Relaxed structures: KBiO2

Biaxial strain was applied to KBiO2 in the (010) plane. Positive strain is tensile. The atoms and the rest of the lattice relaxed, so that the only stress is the imposed one.

KBiO2 (C2/c), +1% biaxial strain in the (010) plane, relaxed in r2SCAN (our DFT code):
{"group": "C2/c", "cell": {"a": 7.933, "b": 7.874, "c": 6.026, "beta": 124.96}, "sites": [["Bi", "4e", 0, 0.3952, 0.75], ["K", "4e", 0, 0.1285, 0.25], ["O", "8f", 0.1881, 0.4339, 0.2217]]}

KBiO2 (C2/c), +1% biaxial strain in the (010) plane, relaxed in PBEsol (our DFT code):
{"group": "C2/c", "cell": {"a": 7.856, "b": 7.796, "c": 6.038, "beta": 124.95}, "sites": [["Bi", "4e", 0, 0.3952, 0.75], ["K", "4e", 0, 0.1283, 0.25], ["O", "8f", 0.1911, 0.4313, 0.2212]]}

KBiO2 (C2/c), +1% biaxial strain in the (010) plane, relaxed in LDA (SIESTA) (doubtful: it relaxed to a cell whose proportions differ from the given one's by over 8%):
{"group": "C2/c", "cell": {"a": 7.602, "b": 7.335, "c": 6.078, "beta": 124.6}, "sites": [["Bi", "4e", 0, 0.3863, 0.75], ["K", "4e", 0, 0.1262, 0.25], ["O", "8f", 0.1994, 0.4206, 0.2198]]}

KBiO2 (C2/c), +2% biaxial strain in the (010) plane, relaxed in r2SCAN (our DFT code):
{"group": "C2/c", "cell": {"a": 8.012, "b": 7.801, "c": 6.086, "beta": 124.96}, "sites": [["Bi", "4e", 0, 0.3959, 0.75], ["K", "4e", 0, 0.1267, 0.25], ["O", "8f", 0.1863, 0.4325, 0.2202]]}

KBiO2 (C2/c), +2% biaxial strain in the (010) plane, relaxed in PBEsol (our DFT code):
{"group": "C2/c", "cell": {"a": 7.934, "b": 7.728, "c": 6.098, "beta": 124.95}, "sites": [["Bi", "4e", 0, 0.396, 0.75], ["K", "4e", 0, 0.1266, 0.25], ["O", "8f", 0.1892, 0.4299, 0.2195]]}

KBiO2 (C2/c), +2% biaxial strain in the (010) plane, relaxed in LDA (SIESTA) (doubtful: it relaxed to a cell whose proportions differ from the given one's by over 8%):
{"group": "C2/c", "cell": {"a": 7.677, "b": 7.279, "c": 6.138, "beta": 124.6}, "sites": [["Bi", "4e", 0, 0.3872, 0.75], ["K", "4e", 0, 0.1243, 0.25], ["O", "8f", 0.1976, 0.4195, 0.2178]]}

KBiO2 (C2/c), +3% biaxial strain in the (010) plane, relaxed in r2SCAN (our DFT code):
{"group": "C2/c", "cell": {"a": 8.09, "b": 7.737, "c": 6.146, "beta": 124.96}, "sites": [["Bi", "4e", 0, 0.3966, 0.75], ["K", "4e", 0, 0.1251, 0.25], ["O", "8f", 0.1844, 0.4312, 0.2187]]}

KBiO2 (C2/c), +3% biaxial strain in the (010) plane, relaxed in PBEsol (our DFT code):
{"group": "C2/c", "cell": {"a": 8.012, "b": 7.671, "c": 6.157, "beta": 124.95}, "sites": [["Bi", "4e", 0, 0.3969, 0.75], ["K", "4e", 0, 0.125, 0.25], ["O", "8f", 0.1872, 0.4285, 0.2179]]}

KBiO2 (C2/c), +3% biaxial strain in the (010) plane, relaxed in LDA (SIESTA):
{"group": "C2/c", "cell": {"a": 7.753, "b": 7.23, "c": 6.198, "beta": 124.6}, "sites": [["Bi", "4e", 0, 0.3882, 0.75], ["K", "4e", 0, 0.1224, 0.25], ["O", "8f", 0.1958, 0.4186, 0.2158]]}

KBiO2 (C2/c), +3% biaxial strain in the (010) plane, other dimensions held, relaxed in r2SCAN (our DFT code):
{"group": "C2/c", "cell": {"a": 8.09, "b": 7.96, "c": 6.146, "beta": 124.96}, "sites": [["Bi", "4e", 0, 0.4, 0.75], ["K", "4e", 0, 0.1278, 0.25], ["O", "8f", 0.1844, 0.4325, 0.2193]]}

KBiO2 (C2/c), +3% biaxial strain in the (010) plane, other dimensions held, relaxed in PBEsol (our DFT code):
{"group": "C2/c", "cell": {"a": 8.012, "b": 7.874, "c": 6.157, "beta": 124.95}, "sites": [["Bi", "4e", 0, 0.4001, 0.75], ["K", "4e", 0, 0.1273, 0.25], ["O", "8f", 0.1872, 0.4299, 0.2184]]}

KBiO2 (C2/c), +3% biaxial strain in the (010) plane, other dimensions held, relaxed in LDA (SIESTA) (doubtful: it relaxed to a cell whose proportions differ from the given one's by over 8%):
{"group": "C2/c", "cell": {"a": 7.753, "b": 7.394, "c": 6.198, "beta": 124.6}, "sites": [["Bi", "4e", 0, 0.3912, 0.75], ["K", "4e", 0, 0.1246, 0.25], ["O", "8f", 0.1957, 0.4202, 0.2162]]}
